Relaxed structures: BaSrCdPBi

Films of BaSrCdPBi were cut with (010), (100) or (110) faces. Each has the bulk's composition, and bare surfaces. Indices refer to the conventional cell of the ordered crystal (Cmc21). The in-plane lattice was held at the bulk's, and all atoms relaxed.

The (010) surface of BaSrCdPBi (Cmc21), 17.0 Å film, relaxed in HSE06:
20
Lattice="8.1629 0 0 0 4.6408 0 0 0 28.9607" pbc="T T F"
Sr 1.191 0 6.551
Bi 3.02 2.32 7.634
Cd 5.896 2.32 7.629
P 7.028 0 8.324
Ba 4.244 0 10.032
Ba 0.201 2.32 10.376
P 2.947 2.32 11.888
Cd 2.217 0 12.974
Bi 7.275 0 13.004
Sr 4.961 2.32 14.028
Sr 0.88 2.32 14.933
Bi 3.193 0 15.957
Cd 6.299 0 15.987
P 7.028 2.32 17.073
Ba 4.283 2.32 18.585
Ba 0.162 0 18.928
P 2.946 0 20.636
Cd 1.815 2.32 21.331
Bi 7.102 2.32 21.327
Sr 5.273 0 22.409

The (010) surface of BaSrCdPBi (Cmc21), 17.0 Å film, relaxed in PBEsol:
20
Lattice="8.0423 0 0 0 4.6001 0 0 0 28.9607" pbc="T T F"
Sr 1.159 0 6.618
Cd 5.82 2.3 7.749
Bi 2.954 2.3 7.778
P 6.938 0 8.427
Ba 4.213 0 10.13
Ba 0.216 2.3 10.387
P 2.905 2.3 11.932
Cd 2.184 0 12.992
Bi 7.135 0 12.988
Sr 4.88 2.3 14.071
Sr 0.859 2.3 14.89
Bi 3.114 0 15.973
Cd 6.205 0 15.968
P 6.926 2.3 17.029
Ba 4.237 2.3 18.574
Ba 0.191 0 18.831
P 2.917 0 20.534
Cd 1.798 2.3 21.211
Bi 6.976 2.3 21.183
Sr 5.18 0 22.343

The (010) surface of BaSrCdPBi (Cmc21), 17.0 Å film, relaxed in r2SCAN:
20
Lattice="8.1567 0 0 0 4.658 0 0 0 28.9607" pbc="T T F"
Sr 1.198 0 6.539
Bi 3.019 2.329 7.64
Cd 5.896 2.329 7.645
P 7.028 0 8.321
Ba 4.25 0 10.047
Ba 0.199 2.329 10.367
P 2.941 2.329 11.907
Cd 2.209 0 12.979
Bi 7.252 0 12.99
Sr 4.958 2.329 14.053
Sr 0.879 2.329 14.908
Bi 3.174 0 15.971
Cd 6.287 0 15.982
P 7.019 2.329 17.054
Ba 4.278 2.329 18.593
Ba 0.172 0 18.914
P 2.95 0 20.64
Cd 1.818 2.329 21.316
Bi 7.097 2.329 21.321
Sr 5.276 0 22.421

The (110) surface of BaSrCdPBi (Cmc21), 13.3 Å film, relaxed in HSE06:
30
Lattice="8.1629 0 0 0 8.9815 0 0 0 26.0485" pbc="T T F"
Sr 0.659 8.464 6.574
P 7.122 6.333 7.233
Ba 4.427 5.182 7.432
Bi 7.295 1.987 7.999
Cd 2.029 2.161 8.514
Bi 3.247 8.413 8.623
Cd 6.302 8.146 8.843
Ba 0.055 5.09 9.812
P 3.059 3.975 10.044
Sr 4.994 1.761 10.591
Sr 0.783 0.553 11.02
P 6.937 7.521 11.579
Ba 4.008 6.507 11.758
Cd 2.249 3.394 12.566
Bi 7.342 3.055 12.699
Bi 3.26 0.619 13.349
Cd 6.33 0.28 13.483
Ba 8.09 6.149 14.29
P 2.855 5.135 14.47
Sr 4.865 3.121 15.028
Sr 0.913 1.913 15.458
P 7.141 8.681 16.005
Ba 4.137 7.566 16.237
Cd 2.221 4.51 17.205
Bi 7.329 4.243 17.425
Cd 6.111 1.513 17.535
Bi 3.214 1.687 18.05
Ba 0.346 7.474 18.616
P 3.04 6.323 18.816
Sr 4.741 4.192 19.474

The (110) surface of BaSrCdPBi (Cmc21), 13.3 Å film, relaxed in PBEsol:
30
Lattice="8.0423 0 0 0 8.8087 0 0 0 26.0485" pbc="T T F"
Sr 0.647 8.326 6.607
P 7.033 6.187 7.267
Ba 4.411 4.926 7.491
Bi 7.141 1.976 8.045
Cd 2.006 2.096 8.514
Bi 3.182 8.171 8.663
Cd 6.206 7.962 8.882
Ba 0.092 5.019 9.848
P 3.013 3.862 10.089
Sr 4.904 1.661 10.631
Sr 0.772 0.586 11.018
P 6.838 7.385 11.572
Ba 3.97 6.329 11.779
Cd 2.209 3.312 12.58
Bi 7.193 3.051 12.683
Bi 3.172 0.552 13.366
Cd 6.23 0.291 13.468
Ba 7.991 6.084 14.269
P 2.817 5.027 14.477
Sr 4.793 3.017 15.031
Sr 0.883 1.943 15.417
P 7.034 8.55 15.959
Ba 4.113 7.393 16.201
Cd 2.184 4.45 17.166
Bi 7.204 4.241 17.386
Cd 6.027 1.508 17.534
Bi 3.12 1.628 18.003
Ba 0.39 7.486 18.558
P 3.012 6.226 18.781
Sr 4.668 4.086 19.442

The (110) surface of BaSrCdPBi (Cmc21), 13.3 Å film, relaxed in r2SCAN:
30
Lattice="8.1567 0 0 0 8.9755 0 0 0 26.0485" pbc="T T F"
Sr 0.654 8.478 6.55
P 7.117 6.333 7.212
Ba 4.464 5.067 7.409
Bi 7.27 2.002 7.988
Cd 2.027 2.141 8.49
Bi 3.232 8.372 8.606
Cd 6.283 8.135 8.818
Ba 0.075 5.102 9.803
P 3.057 3.936 10.048
Sr 4.986 1.717 10.595
Sr 0.786 0.585 11.006
P 6.935 7.539 11.565
Ba 4.016 6.476 11.756
Cd 2.245 3.379 12.571
Bi 7.316 3.078 12.69
Bi 3.238 0.594 13.358
Cd 6.323 0.293 13.477
Ba 8.095 6.171 14.293
P 2.857 5.108 14.484
Sr 4.864 3.087 15.043
Sr 0.908 1.955 15.454
P 7.135 8.711 16
Ba 4.153 7.545 16.245
Cd 2.205 4.512 17.23
Bi 7.311 4.275 17.443
Cd 6.106 1.53 17.558
Bi 3.192 1.67 18.06
Ba 0.385 7.58 18.639
P 3.038 6.314 18.837
Sr 4.732 4.169 19.498
